Relaxed structures: Ca2HgI4

In Ca2HgI4, one Hg atom in 4 was replaced by Zn or Ag. All runs used one cell of 28 atoms, in which the atoms and the lattice relaxed.

Ca2HgI4 (R-3m), relaxed in rVV10:
{"group": "R-3m", "cell": {"a": 4.456, "c": 49.236}, "sites": [["Ca", "6c", 0, 0, 0.4296], ["Hg", "3a", 0, 0, 0], ["I", "6c", 0, 0, 0.1329], ["I", "6c", 0, 0, 0.2738]]}

Zn substituting for Hg in Ca2HgI4 (R-3m), 1 in 4, relaxed in rVV10:
28
Lattice="-4.4829 -7.7646 -0.0013 4.4291 -7.7335 -0.3679 3.6994 -2.1328 16.3649" pbc="T T T"
Hg 1.65 -11.319 -0.267
Zn 3.67 -7.284 -0.241
I 1.6 -13.884 2.597
I 3.853 -9.982 2.596
I -0.617 -10.002 2.808
I 1.617 -6.116 2.816
Ca -0.55 -12.631 4.535
Ca 1.693 -8.748 4.536
Ca -2.768 -8.762 4.725
Ca -0.537 -4.873 4.719
I 1.746 -11.368 6.273
I 3.99 -7.487 6.275
I -0.464 -7.499 6.456
I 1.773 -3.624 6.456
I 1.868 -14.015 9.531
I 4.105 -10.141 9.531
I -0.353 -10.15 9.711
I 1.89 -6.268 9.718
Ca 4.166 -12.759 11.276
Ca 6.4 -8.873 11.264
Ca 1.954 -8.897 11.447
Ca 4.198 -5.009 11.448
I 2.007 -11.513 13.204
I 4.242 -7.627 13.202
I -0.2 -7.663 13.361
I 2.053 -3.763 13.364
Hg 2.073 -14.168 16.055
Hg 4.354 -10.246 16.05

Zn substituting for Hg in Ca2HgI4 (R-3m), 1 in 4, relaxed in r2SCAN+rVV10:
28
Lattice="-4.47 -7.7426 -0.0009 4.4184 -7.7128 -0.4357 3.5663 -2.0568 16.4098" pbc="T T T"
Hg 1.515 -11.211 -0.333
Zn 3.566 -7.212 -0.317
I 1.498 -13.78 2.559
I 3.738 -9.899 2.559
I -0.705 -9.921 2.791
I 1.525 -6.047 2.803
Ca -0.629 -12.544 4.495
Ca 1.604 -8.676 4.495
Ca -2.843 -8.687 4.707
Ca -0.616 -4.811 4.708
I 1.675 -11.295 6.197
I 3.912 -7.426 6.194
I -0.535 -7.437 6.409
I 1.698 -3.568 6.41
I 1.806 -13.945 9.551
I 4.037 -10.081 9.551
I -0.402 -10.095 9.768
I 1.834 -6.224 9.776
Ca 6.344 -8.827 11.245
Ca 4.114 -12.701 11.256
Ca 1.907 -8.852 11.474
Ca 4.146 -4.973 11.475
I 1.983 -11.471 13.192
I 4.212 -7.597 13.183
I -0.233 -7.62 13.383
I 2.01 -3.734 13.385
Hg 2.045 -14.172 16.072
Hg 4.368 -10.182 16.072

Ag substituting for Hg in Ca2HgI4 (R-3m), 1 in 4, relaxed in rVV10:
28
Lattice="-4.3683 -7.6289 0.3735 4.4666 -7.6857 0.5602 4.8111 -3.67 17.2056" pbc="T T T"
Hg 1.828 -5.25 0.364
Hg -1.268 -9.813 0.602
Ag 1.058 -8.086 0.586
I 0.392 -3.362 3.331
I -1.773 -7.153 3.492
I 2.648 -7.192 3.67
I 0.487 -11.029 3.783
Ca 0.388 -5.791 5.324
Ca -1.776 -9.608 5.451
Ca 2.631 -9.642 5.615
Ca 0.465 -13.446 5.797
I 2.574 -4.399 7.088
I 0.374 -8.239 7.281
I 4.827 -8.272 7.374
I 2.625 -12.073 7.589
I 2.543 -6.771 10.598
I 0.37 -10.571 10.782
I 4.77 -10.602 10.875
I 2.589 -14.417 11.048
Ca 4.724 -5.388 12.374
Ca 2.538 -9.204 12.584
Ca 6.951 -9.218 12.644
Ca 4.752 -13.048 12.841
I 4.712 -7.821 14.379
I 6.932 -11.665 14.579
I 2.516 -11.639 14.569
I 4.759 -15.487 14.831
Hg 4.233 -5.171 17.283
